Relaxed structures: In3Al2GaN6

One point defect at a time was put into In3Al2GaN6: Al vacancy; Al-on-In antisite (site 1 of 2). The perfect cell has 36 atoms. Its lattice was held, and the atoms relaxed.

A neutral Al vacancy in In3Al2GaN6 (Cm), 36-atom cell, spin-polarized, relaxed in PBEsol:
35
Lattice="-1.6584 -4.788 5.4794 3.3173 3.8302 5.4794 -6.6336 3.8299 5.4789" pbc="T T T"
N 0.05 0.015 2.192
Ga -1.649 -0.93 2.754
Al -0.026 1.879 2.756
N -3.322 1.914 4.6
N -0.011 1.902 4.623
N -1.654 -0.941 4.671
In -3.323 -1.885 5.502
In -4.963 0.97 5.513
In -1.666 0.972 5.518
In 1.653 0.959 5.482
In -6.592 3.82 5.494
In -3.335 3.807 5.514
In -0.031 3.802 5.507
N -0.032 -2.284 7.555
N 1.988 1.115 7.558
N -1.958 1.169 7.589
N -3.321 -1.956 7.683
N -5.007 0.986 7.663
N -3.323 3.781 7.666
N -0.048 3.851 7.685
Al -6.587 -0.007 8.221
Ga -3.344 -0.004 8.25
Al -4.972 2.87 8.232
Ga -3.295 5.73 8.218
Al -0.002 5.745 8.22
Al -1.679 2.916 8.252
N -6.616 -0.016 10.074
N -4.976 2.872 10.098
N -1.657 2.894 10.112
N -3.299 5.742 10.121
N -3.339 -0.003 10.162
N -0.003 -0.007 10.337
In -6.628 1.901 10.958
In -3.312 1.928 10.971
N -3.267 1.939 13.13

A neutral Al-on-In antisite (site 1 of 2) in In3Al2GaN6 (Cm), 36-atom cell, relaxed in PBEsol:
36
Lattice="-1.6584 -4.788 5.4794 3.3173 3.8302 5.4794 -6.6336 3.8299 5.4789" pbc="T T T"
N 0.045 0.028 1.96
Al -3.315 1.911 2.756
N -1.647 -0.945 4.626
N -3.318 1.911 4.633
N 0.004 1.897 4.575
In -4.997 0.981 5.516
In -1.646 0.966 5.505
In 1.669 0.975 5.489
In -3.364 3.83 5.515
In 0.044 3.816 5.47
N -0.04 3.853 7.648
N -3.32 -1.963 7.65
N -0.035 -1.892 7.661
N 1.659 0.907 7.665
N -5.033 0.97 7.699
N -1.601 0.974 7.699
N -3.318 3.802 7.699
Al -1.658 -2.893 8.177
Ga -3.323 -0.008 8.243
Al -4.997 2.885 8.199
Al -1.653 2.88 8.243
Ga 1.677 2.888 8.179
Al -6.66 -0.015 8.279
Al 0.031 -0.019 8.269
Ga -3.317 5.778 8.284
N -4.997 2.881 10.079
N -1.65 2.884 10.116
N -6.784 -0.088 10.175
N 0.159 -0.096 10.165
N -3.324 -0.009 10.167
N -3.318 5.922 10.23
In 0.017 1.878 10.949
In -6.642 1.882 10.966
In -3.326 1.933 10.979
N -3.278 1.941 13.157
Al -4.969 2.883 16.408
